Relaxed structures: AgSe

Films of AgSe with (110) faces were cut to different thicknesses. Each has the bulk's composition, and bare surfaces. The in-plane lattice was held at the bulk's, and all atoms relaxed.

AgSe (F-43m), relaxed in PBEsol (VASP):
{"group": "F-43m", "cell": {"a": 5.841}, "sites": [["Ag", "4a", 0, 0, 0], ["Se", "4c", 0.25, 0.25, 0.25]]}

The (110) surface of AgSe (F-43m), 6.2 Å film, relaxed in PBEsol (VASP):
6
Lattice="5.8415 0 0 0 4.1306 0 0 0 17.1306" pbc="T T F"
Se 4.362 0 6.277
Ag 3.245 2.065 7.062
Ag 5.468 0 8.565
Se 1.224 2.065 8.565
Ag 3.245 2.065 10.068
Se 4.362 0 10.854

The (110) surface of AgSe (F-43m), 8.3 Å film, relaxed in PBEsol (VASP):
8
Lattice="5.8415 0 0 0 4.1306 0 0 0 19.1959" pbc="T T F"
Se 4.312 0 6.28
Ag 3.301 2.065 7.174
Ag 5.664 0 8.378
Se 1.326 2.065 8.664
Se 4.247 0 10.532
Ag 2.744 2.065 10.818
Ag 0.381 0 12.022
Se 1.391 2.065 12.916

The (110) surface of AgSe (F-43m), 10.3 Å film, relaxed in PBEsol (VASP):
10
Lattice="5.8415 0 0 0 4.1306 0 0 0 21.2612" pbc="T T F"
Se 4.268 0 6.293
Ag 3.475 2.065 7.45
Ag 5.62 0 8.402
Se 1.28 2.065 8.653
Se 4.375 0 10.631
Ag 2.851 2.065 10.631
Se 1.28 2.065 12.608
Ag 5.62 0 12.859
Ag 3.475 2.065 13.811
Se 4.268 0 14.968

The (110) surface of AgSe (F-43m), 12.4 Å film, relaxed in PBEsol (VASP):
12
Lattice="5.8415 0 0 0 4.1306 0 0 0 23.3265" pbc="T T F"
Se 4.176 0 6.312
Ag 3.485 2.065 7.56
Ag 5.591 0 8.378
Se 1.243 2.065 8.695
Ag 2.954 2.065 10.557
Se 4.456 0 10.693
Se 1.535 2.065 12.634
Ag 0.033 0 12.769
Se 4.164 0 14.631
Ag 2.671 2.065 14.948
Ag 0.564 0 15.767
Se 1.256 2.065 17.015
